Relaxed structures from a DFT study of In on Zr's site in ZrO2 (P21/c)

They can include metastable forms and reference structures, such as a clean host or a free molecule. Learned potentials proposed many of the starting structures, and made any amorphous part.

A periodic cell (1 In, 48 O and 23 Zr atoms, charge +1), relaxed in HSE06:
72
Lattice="6.0144 -5.2253 -5.2696 6.0144 5.2253 -5.2696 3.4302 0 10.5104" pbc="T T T"
O 8.515 0.837 -7.089
Zr 10.209 -0.256 -6.768
Zr 7.337 2.383 -6.389
O 8.994 -1.859 -5.926
O 10.914 1.277 -5.397
O 6.283 -1.302 -5.164
O 6.172 3.864 -5.227
O 11.375 -1.259 -5.141
O 8.084 1.745 -4.49
Zr 9.797 2.829 -4.186
Zr 9.901 -2.352 -4.074
Zr 6.923 0.223 -3.758
Zr 12.088 0.245 -3.78
O 8.02 -3.436 -3.49
O 8.688 -0.809 -3.453
O 5.334 1.318 -2.762
O 10.543 1.361 -2.779
O 5.348 -3.919 -2.688
O 5.797 -1.322 -2.543
O 10.973 -1.331 -2.521
O 5.75 3.83 -2.488
O 7.99 -3.943 -2.104
O 7.699 0.958 -1.886
O 12.909 0.968 -1.945
O 2.48 0.889 -1.785
Zr 14.552 -0.238 -1.586
Zr 4.205 -0.201 -1.543
Zr 9.386 -0.181 -1.549
Zr 6.407 -2.77 -1.14
Zr 6.479 2.383 -1.12
O 3.042 -1.739 -0.818
O 8.133 -1.609 -0.797
O 8.156 3.622 -0.803
O 10.104 1.289 -0.159
O 4.901 1.28 -0.115
O 5.374 -1.281 0.087
O 10.51 -1.275 0.088
O 7.327 -3.643 0.56
O 12.475 1.649 0.746
O 7.287 1.69 0.734
Zr 8.942 -2.393 1
Zr 8.967 2.844 1.063
In 0.793 0.02 1.484
Zr 6.089 0.217 1.491
Zr 11.219 0.217 1.491
O 7.728 -0.974 1.841
O 12.865 -0.976 1.892
O 2.659 -0.889 1.851
O 7.739 4.278 1.85
O 9.633 -3.881 2.415
O 4.581 1.348 2.492
O 9.653 1.339 2.459
O 10.074 -1.341 2.686
O 10.095 3.882 2.703
O 4.983 -1.334 2.75
O 6.87 0.917 3.383
Zr 3.475 -0.258 3.692
Zr 8.519 -0.22 3.71
Zr 10.693 -2.772 3.994
Zr 5.669 -2.845 4.143
Zr 5.646 2.387 4.146
O 7.363 -1.714 4.49
O 7.282 3.565 4.487
O 9.345 -3.935 5.075
O 9.202 1.235 5.112
O 4.085 1.254 5.09
O 4.537 -1.287 5.357
O 6.39 1.684 6.033
Zr 8.07 2.799 6.346
Zr 8.148 -2.411 6.358
Zr 5.195 0.193 6.763
O 6.898 -0.921 7.089

A periodic cell (1 In, 48 O and 23 Zr atoms, charge -1), relaxed in HSE06:
72
Lattice="6.0144 -5.2253 -5.2696 6.0144 5.2253 -5.2696 3.4302 0 10.5104" pbc="T T T"
O 8.519 0.861 -7.085
Zr 10.273 -0.213 -6.814
Zr 7.35 -2.845 -6.365
Zr 7.342 2.402 -6.369
O 9.085 -1.74 -6.102
O 10.939 1.256 -5.39
O 6.247 -1.256 -5.152
O 11.402 -1.272 -5.155
O 6.22 3.938 -5.192
O 8.098 -3.43 -4.485
O 8.092 1.75 -4.458
Zr 9.806 -2.4 -4.187
Zr 9.837 2.834 -4.172
Zr 12.063 0.215 -3.752
Zr 6.915 0.22 -3.746
O 8.654 -0.851 -3.459
O 5.345 1.325 -2.767
O 10.497 1.347 -2.762
O 5.308 -3.87 -2.732
O 5.83 -1.349 -2.522
O 10.964 -1.34 -2.521
O 5.782 3.831 -2.505
O 7.699 -4.344 -1.757
O 2.525 0.863 -1.832
O 7.667 0.872 -1.829
O 12.81 0.866 -1.84
Zr 14.556 -0.206 -1.555
Zr 4.25 -0.23 -1.542
Zr 9.398 -0.218 -1.544
Zr 6.493 -2.854 -1.117
Zr 6.478 2.39 -1.11
O 3.068 -1.752 -0.825
O 8.22 -1.734 -0.822
O 8.218 3.47 -0.825
O 4.919 1.261 -0.134
O 10.066 1.268 -0.135
O 5.388 -1.268 0.107
O 10.54 -1.265 0.105
O 7.228 -3.465 0.827
O 7.236 1.74 0.807
O 12.383 1.747 0.795
Zr 8.968 -2.392 1.083
Zr 8.963 2.834 1.082
In 0.917 0.175 1.541
Zr 6.052 0.215 1.52
Zr 11.208 0.222 1.514
O 2.718 -0.89 1.831
O 7.791 -0.864 1.802
O 12.928 -0.871 1.785
O 7.783 4.357 1.796
O 9.651 -3.887 2.469
O 4.498 1.349 2.499
O 9.634 1.35 2.492
O 10.099 -1.346 2.73
O 10.11 3.881 2.72
O 4.996 -1.347 2.753
O 6.813 0.876 3.429
Zr 3.386 -0.219 3.728
Zr 8.536 -0.222 3.718
Zr 5.626 2.396 4.145
Zr 5.631 -2.832 4.152
O 7.352 -1.736 4.433
O 7.344 3.491 4.426
O 9.159 -3.916 5.056
O 4.069 1.274 5.133
O 9.206 1.266 5.119
O 4.521 -1.268 5.371
O 6.386 1.738 6.054
Zr 8.133 -2.421 6.345
Zr 8.111 2.842 6.34
Zr 5.207 0.216 6.772
O 6.933 -0.885 7.06

A periodic cell (1 In, 48 O and 23 Zr atoms, net moment 1 μB), relaxed in HSE06:
72
Lattice="6.0144 -5.2253 -5.2696 6.0144 5.2253 -5.2696 3.4302 0 10.5104" pbc="T T T"
O 8.511 0.868 -7.098
Zr 10.24 -0.21 -6.812
Zr 7.337 2.397 -6.367
O 9.076 -1.732 -6.058
O 10.942 1.264 -5.397
O 6.274 -1.293 -5.154
O 11.435 -1.25 -5.153
O 6.2 3.914 -5.179
O 8.165 -3.526 -4.483
O 8.103 1.715 -4.465
Zr 9.956 -2.33 -4.172
Zr 9.825 2.835 -4.179
Zr 6.914 0.204 -3.751
Zr 12.098 0.256 -3.747
O 8.622 -0.971 -3.446
O 5.352 1.303 -2.767
O 10.501 1.345 -2.769
O 5.298 -3.884 -2.745
O 5.816 -1.357 -2.528
O 10.99 -1.318 -2.532
O 5.75 3.806 -2.49
O 7.687 0.87 -1.858
O 7.702 -4.307 -1.811
O 2.508 0.882 -1.763
O 12.834 0.897 -1.845
Zr 4.243 -0.233 -1.535
Zr 9.404 -0.221 -1.545
Zr 14.556 -0.211 -1.544
Zr 6.484 -2.844 -1.126
Zr 6.501 2.369 -1.124
O 3.059 -1.756 -0.823
O 8.208 -1.711 -0.815
O 8.212 3.487 -0.836
O 4.907 1.28 -0.127
O 10.067 1.273 -0.144
O 5.379 -1.257 0.103
O 10.538 -1.259 0.089
O 7.241 -3.463 0.8
O 7.234 1.738 0.794
O 12.389 1.743 0.783
Zr 8.964 -2.38 1.06
Zr 8.958 2.84 1.082
Zr 6.055 0.21 1.521
Zr 11.208 0.236 1.502
In 0.845 0.088 1.582
O 2.703 -0.873 1.807
O 7.782 -0.868 1.807
O 12.913 -0.884 1.795
O 7.791 4.361 1.807
O 9.655 -3.871 2.463
O 4.513 1.375 2.497
O 9.631 1.357 2.488
O 10.094 -1.333 2.711
O 10.107 3.89 2.731
O 4.98 -1.337 2.75
O 6.814 0.882 3.43
Zr 3.379 -0.207 3.714
Zr 8.521 -0.212 3.713
Zr 5.628 -2.821 4.149
Zr 10.742 -2.797 4.072
Zr 5.629 2.394 4.155
O 7.353 -1.722 4.445
O 7.334 3.496 4.439
O 9.215 -3.912 5.065
O 9.203 1.245 5.126
O 4.061 1.274 5.124
O 4.516 -1.263 5.375
O 6.367 1.726 6.067
Zr 8.118 -2.417 6.345
Zr 8.085 2.818 6.347
Zr 5.191 0.2 6.777
O 6.918 -0.879 7.077

A periodic cell (1 In, 48 O and 23 Zr atoms, charge +3), relaxed in HSE06:
72
Lattice="6.0144 -5.2253 -5.2696 6.0144 5.2253 -5.2696 3.4302 0 10.5104" pbc="T T T"
O 8.529 0.982 -7.035
Zr 10.159 -0.264 -6.736
O 8.982 -1.764 -5.904
O 10.925 1.252 -5.344
O 6.241 -1.286 -5.149
O 11.392 -1.283 -5.117
O 6.139 3.922 -5.107
O 8.161 1.879 -4.447
Zr 9.995 2.637 -4.159
Zr 9.96 -2.391 -4.137
Zr 6.991 0.189 -3.761
In 6.596 -5.053 -3.657
Zr 12.146 0.182 -3.721
O 8.642 -0.993 -3.414
O 5.413 1.314 -2.791
O 10.565 1.303 -2.74
O 5.205 -3.822 -2.645
O 5.875 -1.304 -2.562
O 10.993 -1.35 -2.51
O 5.709 3.837 -2.441
O 7.739 -4.364 -1.996
O 2.662 1.084 -1.991
O 7.739 0.891 -1.889
O 12.902 0.976 -1.893
Zr 4.377 -0.1 -1.619
Zr 9.411 -0.256 -1.516
Zr 14.538 -0.209 -1.517
Zr 6.51 -2.848 -1.141
Zr 6.568 2.389 -1.125
O 8.222 3.55 -0.866
O 8.193 -1.726 -0.793
O 2.787 -1.087 -0.448
O 4.999 1.283 -0.132
O 10.082 1.271 -0.13
O 5.347 -1.346 0.033
O 10.51 -1.272 0.137
O 2.391 1.052 0.63
O 7.293 -3.594 0.683
O 12.436 1.645 0.736
O 7.3 1.681 0.749
O 2.781 -0.32 0.754
Zr 8.943 -2.399 1.087
Zr 8.98 2.816 1.095
Zr 6.069 0.216 1.498
Zr 11.194 0.235 1.525
O 7.673 -1.001 1.879
O 12.823 -0.97 1.937
O 7.777 4.28 1.868
O 9.665 -3.918 2.478
O 4.498 1.326 2.516
O 9.629 1.336 2.503
O 10.051 -1.358 2.743
O 4.687 -1.334 2.685
O 10.087 3.876 2.79
O 6.841 0.923 3.334
Zr 8.498 -0.237 3.734
Zr 3.41 -0.111 3.857
Zr 10.736 -2.831 4.038
Zr 5.621 -2.839 4.198
Zr 5.664 2.384 4.152
Zr 10.655 2.405 4.172
O 7.28 3.561 4.519
O 7.241 -1.612 4.57
O 9.253 -3.886 5.114
O 9.25 1.256 5.117
O 4.084 1.286 5.166
O 4.523 -1.271 5.414
O 6.472 1.571 5.941
Zr 8.094 -2.376 6.371
Zr 8.034 2.818 6.383
Zr 5.227 0.204 6.824
O 6.818 -1.073 7.332

A periodic cell (1 In, 48 O and 23 Zr atoms, charge +2, net moment 1 μB), relaxed in DD-RSH-CAM:
72
Lattice="6.0144 -5.2253 -5.2696 6.0144 5.2253 -5.2696 3.4302 0 10.5104" pbc="T T T"
O 8.497 0.866 -7.051
Zr 10.168 -0.269 -6.773
Zr 7.332 2.405 -6.335
O 9.021 -1.752 -5.943
O 10.953 1.254 -5.371
O 6.242 -1.315 -5.137
O 11.443 -1.241 -5.136
O 6.16 3.88 -5.14
O 8.444 -3.73 -4.487
O 8.108 1.807 -4.377
Zr 9.948 2.654 -4.281
Zr 10.032 -2.289 -4.121
In 6.532 -5.129 -3.656
Zr 6.937 0.179 -3.73
Zr 12.167 0.227 -3.716
O 8.662 -0.957 -3.416
O 5.379 1.268 -2.764
O 10.584 1.32 -2.761
O 5.196 -3.849 -2.681
O 5.829 -1.355 -2.522
O 11.024 -1.306 -2.491
O 5.703 3.774 -2.459
O 7.68 -4.401 -1.968
O 7.708 0.853 -1.852
O 12.904 0.946 -1.866
O 2.55 0.931 -1.826
Zr 4.256 -0.227 -1.52
Zr 9.409 -0.235 -1.528
Zr 14.559 -0.242 -1.531
Zr 6.522 -2.847 -1.152
Zr 6.536 2.343 -1.121
O 8.215 3.526 -0.873
O 8.227 -1.756 -0.822
O 3.041 -1.715 -0.719
O 10.084 1.276 -0.151
O 4.975 1.275 -0.12
O 5.413 -1.301 0.091
O 10.51 -1.269 0.132
O 7.293 -3.554 0.704
O 12.404 1.684 0.744
O 7.274 1.708 0.773
O 2.605 0.239 0.982
Zr 8.946 -2.385 1.084
Zr 8.978 2.808 1.087
Zr 6.05 0.223 1.512
Zr 11.209 0.221 1.52
O 7.707 -0.946 1.852
O 12.878 -0.944 1.877
O 7.806 4.307 1.852
O 9.66 -3.885 2.483
O 9.645 1.338 2.479
O 4.521 1.39 2.533
O 4.605 -1.307 2.638
O 10.054 -1.35 2.74
O 10.108 3.875 2.77
O 6.812 0.885 3.392
Zr 8.505 -0.221 3.725
Zr 3.386 -0.122 3.85
Zr 10.725 -2.801 4.061
Zr 5.615 -2.843 4.167
Zr 5.654 2.392 4.171
O 7.287 -1.682 4.492
O 7.316 3.511 4.488
O 9.306 -3.933 5.124
O 9.242 1.229 5.131
O 4.072 1.272 5.163
O 4.513 -1.267 5.393
O 6.393 1.662 6.026
Zr 8.08 -2.381 6.36
Zr 8.066 2.754 6.365
Zr 5.205 0.197 6.83
O 6.894 -0.934 7.154

A periodic cell (1 In, 48 O and 23 Zr atoms, charge +1), relaxed in DD-RSH-CAM:
72
Lattice="6.0144 -5.2253 -5.2696 6.0144 5.2253 -5.2696 3.4302 0 10.5104" pbc="T T T"
O 8.537 0.865 -7.118
Zr 10.206 -0.257 -6.767
Zr 7.342 2.383 -6.389
O 8.987 -1.845 -5.911
O 10.931 1.282 -5.408
O 6.262 -1.303 -5.156
O 6.155 3.858 -5.211
O 11.36 -1.255 -5.13
O 8.106 1.714 -4.52
Zr 9.791 2.831 -4.182
Zr 9.895 -2.348 -4.067
Zr 6.928 0.225 -3.761
Zr 12.096 0.249 -3.785
O 8.042 -3.474 -3.52
O 8.669 -0.833 -3.419
O 5.351 1.314 -2.776
O 10.559 1.358 -2.793
O 5.37 -3.918 -2.697
O 5.783 -1.324 -2.534
O 10.955 -1.33 -2.51
O 5.73 3.829 -2.477
O 8.003 -3.919 -2.127
O 12.925 0.987 -1.97
O 7.711 0.978 -1.909
O 2.499 0.913 -1.81
Zr 14.545 -0.241 -1.581
Zr 4.202 -0.204 -1.543
Zr 9.378 -0.181 -1.544
Zr 6.411 -2.768 -1.141
Zr 6.486 2.382 -1.123
O 3.023 -1.709 -0.788
O 8.118 -1.592 -0.771
O 8.148 3.632 -0.778
O 10.123 1.29 -0.171
O 4.92 1.28 -0.129
O 5.36 -1.286 0.096
O 10.493 -1.276 0.102
O 7.338 -3.652 0.54
O 12.491 1.629 0.718
O 7.302 1.673 0.712
Zr 8.936 -2.39 1.004
Zr 8.963 2.846 1.067
In 0.786 0.012 1.49
Zr 6.095 0.218 1.487
Zr 11.226 0.22 1.488
O 7.716 -0.989 1.863
O 12.85 -0.997 1.914
O 2.632 -0.922 1.887
O 7.726 4.262 1.874
O 9.652 -3.876 2.404
O 9.672 1.34 2.447
O 4.597 1.346 2.48
O 10.06 -1.337 2.701
O 10.079 3.888 2.716
O 4.966 -1.331 2.763
O 6.886 0.939 3.356
Zr 3.464 -0.257 3.695
Zr 8.511 -0.22 3.713
Zr 10.698 -2.77 3.992
Zr 5.674 -2.845 4.137
Zr 5.65 2.385 4.14
O 7.344 -1.69 4.513
O 7.265 3.584 4.511
O 9.363 -3.939 5.064
O 9.22 1.236 5.098
O 4.1 1.256 5.078
O 4.519 -1.285 5.368
O 6.407 1.658 6.004
Zr 8.06 2.797 6.349
Zr 8.142 -2.408 6.358
Zr 5.199 0.196 6.763
O 6.885 -0.941 7.112

A periodic cell (1 In, 48 O and 23 Zr atoms, charge -1), relaxed in DD-RSH-CAM:
72
Lattice="6.0144 -5.2253 -5.2696 6.0144 5.2253 -5.2696 3.4302 0 10.5104" pbc="T T T"
O 8.538 0.891 -7.115
Zr 10.268 -0.213 -6.815
Zr 7.357 -2.846 -6.367
Zr 7.348 2.399 -6.37
O 9.066 -1.706 -6.073
O 10.958 1.258 -5.405
O 6.203 3.934 -5.177
O 6.229 -1.259 -5.135
O 11.385 -1.274 -5.14
O 8.119 -3.459 -4.517
O 8.111 1.719 -4.488
Zr 9.8 -2.396 -4.187
Zr 9.83 2.836 -4.17
Zr 12.07 0.218 -3.753
Zr 6.92 0.222 -3.746
O 8.635 -0.881 -3.428
O 5.362 1.322 -2.782
O 10.515 1.344 -2.777
O 5.324 -3.872 -2.746
O 5.811 -1.346 -2.506
O 10.947 -1.337 -2.505
O 5.763 3.831 -2.49
O 2.544 0.892 -1.862
O 7.685 0.901 -1.858
O 12.829 0.896 -1.869
O 7.719 -4.313 -1.789
Zr 14.551 -0.208 -1.551
Zr 4.243 -0.233 -1.541
Zr 9.391 -0.22 -1.543
Zr 6.501 -2.858 -1.12
Zr 6.484 2.388 -1.111
O 3.049 -1.723 -0.795
O 8.201 -1.705 -0.793
O 8.199 3.499 -0.795
O 10.085 1.272 -0.15
O 4.937 1.263 -0.149
O 5.369 -1.271 0.122
O 10.522 -1.268 0.12
O 7.248 -3.495 0.797
O 7.255 1.71 0.777
O 12.401 1.717 0.765
Zr 8.962 -2.389 1.084
Zr 8.956 2.837 1.084
In 0.92 0.178 1.54
Zr 6.059 0.217 1.519
Zr 11.214 0.225 1.512
O 7.772 -0.894 1.832
O 12.909 -0.899 1.814
O 7.765 4.328 1.828
O 2.695 -0.923 1.862
O 9.669 -3.889 2.454
O 4.516 1.347 2.483
O 9.653 1.347 2.477
O 10.081 -1.342 2.745
O 10.091 3.884 2.735
O 4.978 -1.343 2.768
O 6.832 0.905 3.4
Zr 3.379 -0.221 3.728
Zr 8.53 -0.226 3.72
Zr 5.638 -2.833 4.149
Zr 5.633 2.393 4.143
O 7.333 -1.707 4.464
O 7.324 3.521 4.457
O 9.176 -3.91 5.039
O 4.088 1.277 5.118
O 9.224 1.268 5.104
O 4.502 -1.271 5.386
O 6.405 1.708 6.024
Zr 8.128 -2.42 6.347
Zr 8.104 2.845 6.341
Zr 5.214 0.218 6.771
O 6.914 -0.915 7.09

A periodic cell (1 In, 48 O and 23 Zr atoms, net moment 1 μB), relaxed in DD-RSH-CAM:
72
Lattice="6.0144 -5.2253 -5.2696 6.0144 5.2253 -5.2696 3.4302 0 10.5104" pbc="T T T"
O 8.528 0.894 -7.127
Zr 10.233 -0.212 -6.809
Zr 7.342 2.394 -6.369
O 9.059 -1.708 -6.028
O 10.959 1.266 -5.412
O 6.184 3.909 -5.164
O 6.261 -1.297 -5.143
O 11.42 -1.249 -5.136
O 8.18 -3.56 -4.503
O 8.121 1.689 -4.495
Zr 9.954 -2.32 -4.165
Zr 9.821 2.838 -4.178
Zr 6.924 0.203 -3.756
Zr 12.105 0.262 -3.749
O 8.615 -0.985 -3.418
O 5.312 -3.89 -2.759
O 5.37 1.299 -2.782
O 10.521 1.346 -2.782
O 5.801 -1.356 -2.516
O 10.976 -1.314 -2.52
O 5.73 3.805 -2.474
O 7.705 0.896 -1.885
O 12.854 0.926 -1.872
O 7.717 -4.283 -1.842
O 2.523 0.908 -1.792
Zr 4.237 -0.234 -1.536
Zr 9.4 -0.221 -1.543
Zr 14.552 -0.214 -1.54
Zr 6.491 -2.848 -1.132
Zr 6.504 2.365 -1.125
O 3.041 -1.729 -0.796
O 8.19 -1.684 -0.789
O 8.191 3.512 -0.806
O 10.084 1.278 -0.158
O 4.918 1.286 -0.139
O 5.362 -1.257 0.114
O 10.522 -1.261 0.101
O 7.261 -3.489 0.77
O 7.251 1.711 0.766
O 12.41 1.716 0.754
Zr 8.957 -2.375 1.059
Zr 8.952 2.843 1.085
Zr 6.058 0.213 1.519
Zr 11.213 0.239 1.497
In 0.843 0.076 1.59
O 2.679 -0.913 1.844
O 7.762 -0.894 1.835
O 12.893 -0.912 1.824
O 7.773 4.336 1.837
O 9.671 -3.869 2.448
O 4.528 1.376 2.483
O 9.648 1.355 2.473
O 10.079 -1.331 2.723
O 10.09 3.894 2.745
O 4.965 -1.331 2.765
O 6.832 0.909 3.401
Zr 3.37 -0.21 3.717
Zr 8.515 -0.213 3.715
Zr 5.634 -2.821 4.147
Zr 10.744 -2.798 4.064
Zr 5.634 2.391 4.152
O 7.337 -1.696 4.473
O 7.315 3.523 4.469
O 9.235 -3.91 5.051
O 9.221 1.246 5.111
O 4.078 1.277 5.11
O 4.499 -1.265 5.39
O 6.386 1.698 6.037
Zr 8.117 -2.416 6.346
Zr 8.079 2.818 6.35
Zr 5.196 0.202 6.776
O 6.902 -0.906 7.103

A periodic cell (1 In, 48 O and 23 Zr atoms, charge +3), relaxed in DD-RSH-CAM:
72
Lattice="6.0144 -5.2253 -5.2696 6.0144 5.2253 -5.2696 3.4302 0 10.5104" pbc="T T T"
O 8.533 0.984 -7.052
Zr 10.154 -0.267 -6.736
O 8.976 -1.76 -5.898
O 10.937 1.257 -5.354
O 6.222 -1.288 -5.14
O 11.377 -1.28 -5.104
O 6.128 3.917 -5.1
O 8.177 1.859 -4.479
Zr 10.003 2.631 -4.165
Zr 9.952 -2.389 -4.135
Zr 6.987 0.187 -3.76
In 6.602 -5.05 -3.664
Zr 12.155 0.181 -3.721
O 8.632 -1 -3.401
O 5.418 1.314 -2.795
O 10.584 1.302 -2.752
O 5.221 -3.818 -2.657
O 5.86 -1.299 -2.551
O 10.975 -1.352 -2.498
O 5.701 3.841 -2.435
O 7.743 -4.365 -2.005
O 2.658 1.083 -2.002
O 7.75 0.912 -1.912
O 12.909 0.976 -1.903
Zr 4.369 -0.086 -1.616
Zr 9.404 -0.258 -1.515
Zr 14.535 -0.215 -1.516
Zr 6.514 -2.849 -1.143
Zr 6.569 2.389 -1.124
O 8.182 -1.714 -0.782
O 8.209 3.565 -0.843
O 2.795 -1.069 -0.405
O 5.016 1.284 -0.136
O 10.096 1.272 -0.14
O 5.338 -1.347 0.039
O 10.492 -1.271 0.146
O 2.401 1.06 0.627
O 7.302 -3.607 0.67
O 12.44 1.64 0.727
O 7.312 1.67 0.732
O 2.77 -0.304 0.779
Zr 8.937 -2.4 1.085
Zr 8.978 2.816 1.097
Zr 6.076 0.219 1.496
Zr 11.196 0.234 1.523
O 7.667 -1.01 1.891
O 12.819 -0.973 1.947
O 7.771 4.265 1.885
O 9.676 -3.917 2.465
O 4.518 1.329 2.506
O 9.64 1.334 2.493
O 4.667 -1.337 2.688
O 10.037 -1.361 2.751
O 10.081 3.877 2.804
O 6.85 0.932 3.324
Zr 8.489 -0.242 3.733
Zr 3.409 -0.112 3.859
Zr 10.74 -2.834 4.031
Zr 5.63 -2.847 4.198
Zr 5.67 2.382 4.151
Zr 10.647 2.391 4.17
O 7.274 3.57 4.535
O 7.235 -1.611 4.578
O 9.268 -3.891 5.101
O 9.258 1.252 5.111
O 4.098 1.284 5.152
O 4.509 -1.273 5.422
O 6.472 1.573 5.937
Zr 8.09 -2.375 6.373
Zr 8.027 2.822 6.386
Zr 5.231 0.204 6.819
O 6.82 -1.07 7.337

A periodic cell (48 O and 24 Zr atoms), relaxed in HSE06:
72
Lattice="6.0144 -5.2253 -5.2696 6.0144 5.2253 -5.2696 3.4302 0 10.5104" pbc="T T T"
O 8.559 0.918 -7.129
Zr 10.259 -0.221 -6.805
Zr 7.353 -2.833 -6.373
Zr 7.356 2.393 -6.378
O 9.054 -1.698 -6.054
O 10.935 1.279 -5.407
O 11.391 -1.267 -5.155
O 6.234 -1.27 -5.142
O 6.236 3.953 -5.141
O 8.123 -3.518 -4.49
O 8.12 1.704 -4.495
Zr 9.824 -2.387 -4.177
Zr 9.822 2.837 -4.18
Zr 12.075 0.225 -3.758
Zr 6.918 0.222 -3.749
O 8.624 -0.903 -3.432
O 5.358 -3.884 -2.769
O 5.351 1.34 -2.771
O 10.508 1.34 -2.78
O 5.805 -1.341 -2.516
O 10.961 -1.343 -2.524
O 5.806 3.884 -2.513
O 7.692 -4.319 -1.866
O 2.541 0.914 -1.855
O 7.688 0.904 -1.864
O 12.852 0.919 -1.886
Zr 14.548 -0.22 -1.555
Zr 4.24 -0.222 -1.535
Zr 9.396 -0.222 -1.548
Zr 6.489 -2.832 -1.118
Zr 6.49 2.388 -1.117
O 3.039 -1.701 -0.788
O 8.198 -1.71 -0.805
O 8.193 3.517 -0.801
O 10.077 1.274 -0.152
O 4.922 1.274 -0.139
O 5.377 -1.269 0.113
O 10.527 -1.27 0.11
O 12.42 1.693 0.748
O 7.26 -3.521 0.76
O 7.26 1.706 0.763
Zr 8.963 -2.39 1.082
Zr 8.962 2.836 1.085
Zr 0.908 0.223 1.524
Zr 6.059 0.225 1.511
Zr 11.212 0.225 1.502
O 2.611 -0.91 1.844
O 7.762 -0.908 1.828
O 12.909 -0.919 1.833
O 7.76 4.315 1.833
O 9.65 -3.881 2.477
O 4.492 1.339 2.492
O 9.65 1.343 2.475
O 4.949 -1.342 2.743
O 10.096 -1.34 2.741
O 10.096 3.886 2.74
O 6.836 0.92 3.387
Zr 3.378 -0.224 3.72
Zr 8.534 -0.22 3.712
Zr 5.627 -2.836 4.139
Zr 5.629 2.388 4.142
O 7.326 -1.692 4.463
O 7.327 3.533 4.468
O 9.221 -3.953 5.108
O 4.066 1.27 5.117
O 9.22 1.272 5.106
O 4.513 -1.27 5.377
O 6.405 1.694 6.019
Zr 8.101 -2.391 6.341
Zr 8.104 2.839 6.343
Zr 5.196 0.222 6.772
O 6.889 -0.923 7.097
